Relaxed structures: InP

In InP, one P atom in 16 was replaced by S or As. All runs used one cell of 32 atoms, in which the atoms and the lattice relaxed.

S substituting for P in InP (F-43m), 1 in 16, relaxed in PBE (GPAW):
{"group": "I-43m", "cell": {"a": 11.942}, "sites": [["In", "8c", 0.1289, 0.1289, 0.8711], ["In", "24g", 0.1242, 0.3751, 0.6249], ["P", "6b", 0, 0, 0.5], ["P", "24g", 0.0014, 0.2501, 0.2501], ["S", "2a", 0, 0, 0]]}
